Crystal record: Eu4OCl6 (P63mc)

The starting structure is Materials Project mp-28546.

Method
VASP relaxed the atoms and the lattice in PBE+U, with PBE PAW potentials (O, Cl, Eu), a 520 eV cutoff, Gaussian smearing of 0.05 eV, U = 6 eV on Eu f and 3×3×3 k-points along the computed cell's own vectors. The spins are collinear and spin–orbit coupling is left out, so no moment has an orbital part. An atom's moment is the part within a sphere round it, so the atoms' moments needn't add up to the cell's. In a test, a search of spin orders like the one below ended with antiparallel spins for three in four known antiferromagnets, and with parallel ones for seven in eight ferromagnets.

Computing times, on virtual CPUs of a shared server
Method | k-points | Work | Runs | Total CPU time
PBE+U (VASP) | 3×3×3 | 1 cell of 22 atoms, relaxed | 4 | 21 h
A total includes any relaxation, mostly from another method's geometry, and further runs for band edges, spin states, other properties or references, whose cells and meshes can differ.

The PBE+U formation energy is against the pure elements, each relaxed by the same method. It includes the fitted corrections of Wang et al. (2021) that the Materials Project uses: −0.687 eV for each O and −0.614 eV for each Cl. In a test on known compounds, such values lay typically 0.05 eV per atom from measured enthalpies, and over 0.18 in one case of ten. It doesn't show whether the crystal is stable against other compounds.

Results
Property | Method and value
Net spin moment of the 22-atom cell | PBE+U gives 56.00 μB
Formation energy | PBE+U gives −2.951 eV/atom
Volume | PBE+U gives 26.11 Å³ per atom

In PBE+U the state given has parallel spins, and a gap at the computed k-points. Its spins started with sizes of 7 μB on Eu. The crystal was first relaxed from a start with parallel spins, and two other patterns of signs were then tried at that geometry. The first state is the one given. The nearest other had antiparallel spins that cancel, and lay within 1 meV per atom of Eu of it, above or below. So small a difference leaves the true order open. The relaxation kept the symmetry of the atoms and their starting spins. Any distortions of under 0.02 Å were then averaged out.

Structure
The crystal is hexagonal, P63mc (No. 186), with a = 9.556 Å, c = 7.262 Å. These and the sites are of the conventional cell, and the computed one has 22 atoms.

Element | Site | Position | Spin moment in PBE+U (μB)
O | 2b | 1/3, 2/3, 0.1066 | −0.07
Cl | 6c | 0.5345, 0.0691, 0.2153 | −0.02
Cl | 6c | 0.1423, 0.2846, 0.3904 | −0.02
Eu | 6c | 0.1969, 0.3937, 0.0013 | 6.74
Eu | 2b | 1/3, 2/3, 0.4334 | 6.74

Experiment
The measured lattice constant a is 9.4407 Å (Schleid et al., 1987; one of 2 reports), while PBE+U gives 9.556 Å. The measured lattice constant c is 7.156 Å (Schleid et al., 1987; one of 2 reports), while PBE+U gives 7.262 Å.